Relaxed structures: Mo2STe3

Sheets with different numbers of (100) layers were taken from layered Mo2STe3, stacked as in the bulk. Indices refer to the conventional cell of the ordered crystal (C2/m). Each sheet stands free in vacuum, and its atoms and in-plane lattice relaxed.

Mo2STe3 (C2/m), relaxed in r2SCAN+rVV10:
{"group": "C2/m", "cell": {"a": 28.485, "b": 3.443, "c": 5.952, "beta": 99.93}, "sites": [["Mo", "4i", 0.1288, 0, 0.4309], ["Mo", "4i", 0.1294, 0.5, 0.9521], ["S", "4i", 0.1803, 0.5, 0.3184], ["Te", "4i", 0.0613, 0.5, 0.22], ["Te", "4i", 0.0653, 0, 0.7211], ["Te", "4i", 0.1943, 0, 0.8259]]}

Mo2STe3 (C2/m), relaxed in rVV10:
{"group": "C2/m", "cell": {"a": 28.521, "b": 3.498, "c": 6.042, "beta": 99.76}, "sites": [["Mo", "4i", 0.1293, 0, 0.4276], ["Mo", "4i", 0.1298, 0.5, 0.9499], ["S", "4i", 0.1812, 0.5, 0.3149], ["Te", "4i", 0.0605, 0.5, 0.2182], ["Te", "4i", 0.0649, 0, 0.7193], ["Te", "4i", 0.1957, 0, 0.822]]}

A sheet of Mo2STe3 (C2/m), 1 layer, relaxed in r2SCAN+rVV10:
6
Lattice="5.947 0 0 0 3.4417 0 0 0 16.799" pbc="T T F"
Te 4.937 1.721 6.536
Te 1.976 0 6.645
Mo 4.01 0 8.431
Mo 0.921 1.721 8.441
S 4.938 1.721 9.87
Te 1.981 0 10.268

A sheet of Mo2STe3 (C2/m), 1 layer, relaxed in rVV10:
6
Lattice="6.0315 0 0 0 3.4926 0 0 0 16.799" pbc="T T F"
Te 5.007 1.746 6.502
Te 2.004 0 6.617
Mo 4.07 0 8.434
Mo 0.931 1.746 8.444
S 5.007 1.746 9.89
Te 2.01 0 10.303

A sheet of Mo2STe3 (C2/m), 2 layers, relaxed in r2SCAN+rVV10:
12
Lattice="5.9512 0 0 0 3.4423 0 0 0 23.6448" pbc="T T F"
Te 4.92 1.721 6.522
Te 1.954 0 6.635
Mo 3.994 0 8.414
Mo 0.896 1.721 8.43
S 4.916 1.721 9.859
Te 1.966 0 10.254
Te 0.408 1.721 13.391
S 3.409 0 13.786
Mo 1.478 0 15.214
Mo 4.332 1.721 15.231
Te 0.42 1.721 17.01
Te 3.405 0 17.123

A sheet of Mo2STe3 (C2/m), 2 layers, relaxed in rVV10:
12
Lattice="6.0379 0 0 0 3.4943 0 0 0 23.6448" pbc="T T F"
Te 5.009 1.747 6.491
Te 2 0 6.612
Mo 4.072 0 8.421
Mo 0.924 1.747 8.439
S 5.004 1.747 9.881
Te 2.015 0 10.293
Te 0.394 1.747 13.352
S 3.442 0 13.763
Mo 1.485 0 15.206
Mo 4.374 1.747 15.224
Te 0.409 1.747 17.033
Te 3.437 0 17.154

A sheet of Mo2STe3 (C2/m), 3 layers, relaxed in r2SCAN+rVV10:
18
Lattice="5.9508 0 0 0 3.4418 0 0 0 30.8426" pbc="T T F"
Te 4.923 1.721 6.525
Te 1.957 0 6.637
Mo 3.996 0 8.417
Mo 0.899 1.721 8.433
S 4.918 1.721 9.861
Te 1.968 0 10.258
Te 0.403 1.721 13.392
S 3.402 0 13.787
Mo 1.472 0 15.216
Mo 4.324 1.721 15.231
Te 0.412 1.721 17.014
Te 3.399 0 17.126
Te 1.367 0 20.574
Te 4.357 1.721 20.683
Mo 3.298 0 22.48
Mo 0.441 1.721 22.472
S 1.368 0 23.91
Te 4.359 1.721 24.307

A sheet of Mo2STe3 (C2/m), 3 layers, relaxed in rVV10:
18
Lattice="6.0382 0 0 0 3.4958 0 0 0 30.8426" pbc="T T F"
Te 5.004 1.748 6.487
Te 1.994 0 6.608
Mo 4.067 0 8.416
Mo 0.918 1.748 8.434
S 4.998 1.748 9.878
Te 2.009 0 10.288
Te 0.389 1.748 13.345
S 3.436 0 13.753
Mo 1.48 0 15.199
Mo 4.368 1.748 15.214
Te 0.402 1.748 17.026
Te 3.435 0 17.146
Te 1.392 0 20.558
Te 4.429 1.748 20.673
Mo 3.352 0 22.5
Mo 0.457 1.748 22.492
S 1.396 0 23.947
Te 4.431 1.748 24.357

A sheet of Mo2STe3 (C2/m), 4 layers, relaxed in r2SCAN+rVV10:
24
Lattice="5.9517 0 0 0 3.4421 0 0 0 37.6885" pbc="T T F"
Te 4.902 1.721 6.521
Te 1.935 0 6.633
Mo 3.975 0 8.413
Mo 0.877 1.721 8.43
S 4.897 1.721 9.857
Te 1.947 0 10.253
Te 0.39 1.721 13.388
S 3.39 0 13.783
Mo 1.459 0 15.212
Mo 4.313 1.721 15.226
Te 0.399 1.721 17.01
Te 3.388 0 17.122
Te 1.361 0 20.566
Te 4.349 1.721 20.679
Mo 3.289 0 22.477
Mo 0.436 1.721 22.462
S 1.359 0 23.905
Te 4.358 1.721 24.3
Te 2.801 0 27.435
S 5.803 1.721 27.832
Mo 0.774 0 29.276
Mo 3.871 1.721 29.259
Te 2.813 0 31.055
Te 5.798 1.721 31.168

A sheet of Mo2STe3 (C2/m), 4 layers, relaxed in rVV10:
24
Lattice="6.0406 0 0 0 3.4957 0 0 0 37.6885" pbc="T T F"
Te 4.985 1.748 6.486
Te 1.974 0 6.607
Mo 4.048 0 8.415
Mo 0.898 1.748 8.433
S 4.98 1.748 9.876
Te 1.99 0 10.286
Te 0.376 1.748 13.341
S 3.424 0 13.749
Mo 1.468 0 15.194
Mo 4.356 1.748 15.209
Te 0.389 1.748 17.021
Te 3.423 0 17.141
Te 1.397 0 20.547
Te 4.431 1.748 20.668
Mo 3.352 0 22.495
Mo 0.463 1.748 22.479
S 1.396 0 23.94
Te 4.444 1.748 24.348
Te 2.83 0 27.402
S 5.88 1.748 27.812
Mo 0.771 0 29.274
Mo 3.922 1.748 29.256
Te 2.845 0 31.082
Te 5.875 1.748 31.203
